Relaxed structures: V3Cr2Al

In V3Cr2Al, a fraction x of the Cr atoms was replaced by Mo. Every composition used one cell of 12 atoms with 4 of these sites, and the atoms and the lattice relaxed.

V6Cr3MoAl2 (I4mm), relaxed in PBEsol:
{"group": "I4mm", "cell": {"a": 4.226, "c": 17.496}, "sites": [["Al", "2a", 0, 0, 0.2516], ["Al", "2a", 0, 0, 0.751], ["Cr", "2a", 0, 0, 0.4148], ["Cr", "2a", 0, 0, 0.5846], ["Cr", "2a", 0, 0, 0.9138], ["Mo", "2a", 0, 0, 0.0825], ["V", "4b", 0, 0.5, 0.1593], ["V", "4b", 0, 0.5, 0.3432], ["V", "4b", 0, 0.5, 0.4983]]}

V6Cr3MoAl2 (I4mm), relaxed in HSE06:
{"group": "I4mm", "cell": {"a": 4.234, "c": 17.493}, "sites": [["Al", "2a", 0, 0, 0.2513], ["Al", "2a", 0, 0, 0.751], ["Cr", "2a", 0, 0, 0.414], ["Cr", "2a", 0, 0, 0.5861], ["Cr", "2a", 0, 0, 0.9135], ["Mo", "2a", 0, 0, 0.0833], ["V", "4b", 0, 0.5, 0.1592], ["V", "4b", 0, 0.5, 0.3433], ["V", "4b", 0, 0.5, 0.498]]}

V3CrMoAl (I4/mmm), relaxed in PBEsol:
{"group": "I4/mmm", "cell": {"a": 4.277, "c": 17.552}, "sites": [["Al", "2a", 0, 0, 0], ["Al", "2b", 0, 0, 0.5], ["Cr", "4e", 0, 0, 0.337], ["Mo", "4e", 0, 0, 0.1663], ["V", "4d", 0, 0.5, 0.25], ["V", "8g", 0, 0.5, 0.0902]]}

V3CrMoAl (I4/mmm), relaxed in HSE06:
{"group": "I4/mmm", "cell": {"a": 4.285, "c": 17.554}, "sites": [["Al", "2a", 0, 0, 0], ["Al", "2b", 0, 0, 0.5], ["Cr", "4e", 0, 0, 0.3375], ["Mo", "4e", 0, 0, 0.1657], ["V", "4d", 0, 0.5, 0.25], ["V", "8g", 0, 0.5, 0.0903]]}

V6CrMo3Al2 (I4mm), relaxed in PBEsol:
{"group": "I4mm", "cell": {"a": 4.328, "c": 17.607}, "sites": [["Al", "2a", 0, 0, 0.2507], ["Al", "2a", 0, 0, 0.7516], ["Cr", "2a", 0, 0, 0.912], ["Mo", "2a", 0, 0, 0.0844], ["Mo", "2a", 0, 0, 0.4142], ["Mo", "2a", 0, 0, 0.5857], ["V", "4b", 0, 0.5, 0.1629], ["V", "4b", 0, 0.5, 0.3393], ["V", "4b", 0, 0.5, 0.4985]]}

V6CrMo3Al2 (I4mm), relaxed in HSE06:
{"group": "I4mm", "cell": {"a": 4.338, "c": 17.609}, "sites": [["Al", "2a", 0, 0, 0.2507], ["Al", "2a", 0, 0, 0.7513], ["Cr", "2a", 0, 0, 0.9116], ["Mo", "2a", 0, 0, 0.0856], ["Mo", "2a", 0, 0, 0.414], ["Mo", "2a", 0, 0, 0.5862], ["V", "4b", 0, 0.5, 0.163], ["V", "4b", 0, 0.5, 0.3392], ["V", "4b", 0, 0.5, 0.498]]}

V3Mo2Al (P4/mmm), relaxed in r2SCAN:
{"group": "P4/mmm", "cell": {"a": 3.115, "c": 8.869}, "sites": [["Al", "1d", 0.5, 0.5, 0.5], ["Mo", "2h", 0.5, 0.5, 0.1736], ["V", "1a", 0, 0, 0], ["V", "2g", 0, 0, 0.328]]}

V3Mo2Al (P4/mmm), relaxed in PBEsol:
{"group": "P4/mmm", "cell": {"a": 3.093, "c": 8.828}, "sites": [["Al", "1d", 0.5, 0.5, 0.5], ["Mo", "2h", 0.5, 0.5, 0.173], ["V", "1a", 0, 0, 0], ["V", "2g", 0, 0, 0.327]]}

V3Mo2Al (P4/mmm), relaxed in HSE06:
{"group": "P4/mmm", "cell": {"a": 3.102, "c": 8.824}, "sites": [["Al", "1d", 0.5, 0.5, 0.5], ["Mo", "2h", 0.5, 0.5, 0.1739], ["V", "1a", 0, 0, 0], ["V", "2g", 0, 0, 0.3278]]}
